Relaxed structures: CoNiB2

The amount of C in CoNiB2 was varied, by putting it in place of one B atom (next to 2 B) in cells of 24, 16 and 8 atoms. In each cell the atoms and the lattice relaxed.

C substituting for B (next to 2 B) in CoNiB2 (Amm2), 8.33% C, relaxed in PBEsol (VASP):
{"group": "Imm2", "cell": {"a": 5.879, "b": 8.754, "c": 7.17}, "sites": [["B", "2a", 0, 0, 0.8209], ["B", "4c", 0.241, 0.5, 0.1859], ["B", "4d", 0, 0.1622, 0.3221], ["B", "4d", 0, 0.3339, 0.8195], ["B", "8e", 0.2489, 0.3348, 0.6767], ["C", "2b", 0, 0.5, 0.3075], ["Co", "2a", 0, 0, 0.106], ["Co", "2b", 0, 0.5, 0.5948], ["Co", "4d", 0, 0.165, 0.609], ["Co", "4d", 0, 0.3289, 0.108], ["Ni", "4c", 0.2456, 0.5, 0.897], ["Ni", "8e", 0.2498, 0.1716, 0.8953]]}

C substituting for B (next to 2 B) in CoNiB2 (Amm2), 12.5% C, relaxed in PBEsol (VASP):
16
Lattice="2.9238 1.4769 3.5678 2.9238 -1.4769 -3.5678 0 4.4169 -3.5622" pbc="T T T"
Ni 2.939 2.978 -6.068
B 2.923 -0.006 -4.092
B 2.972 2.948 -4.023
B 1.462 2.929 -3.072
C 4.386 2.942 -3.138
Ni 2.909 1.437 -2.54
Ni 2.908 4.455 -2.5
Co 4.386 2.936 -1.101
Co 1.462 0.001 -1
Co 4.386 0.03 -1.007
Co 1.462 2.918 -1.03
B 2.925 1.471 -0.524
B 2.875 4.425 -0.455
B 1.462 1.466 0.513
B 4.386 1.491 0.508
Ni 2.938 2.913 1.028

C substituting for B (next to 2 B) in CoNiB2 (Amm2), 25% C, relaxed in PBEsol (VASP):
8
Lattice="0 -1.5021 -3.5412 -2.8837 2.9968 0.0031 2.8837 2.9968 0.0031" pbc="T T T"
C 1.442 2.978 -3.117
B -1.442 3.009 -3.023
Ni -0.009 1.496 -2.491
Ni 0.009 4.493 -2.488
Co 1.442 2.965 -1.08
Co -1.442 3.029 -1.006
B -0.053 1.497 -0.466
B 0.053 4.494 -0.463
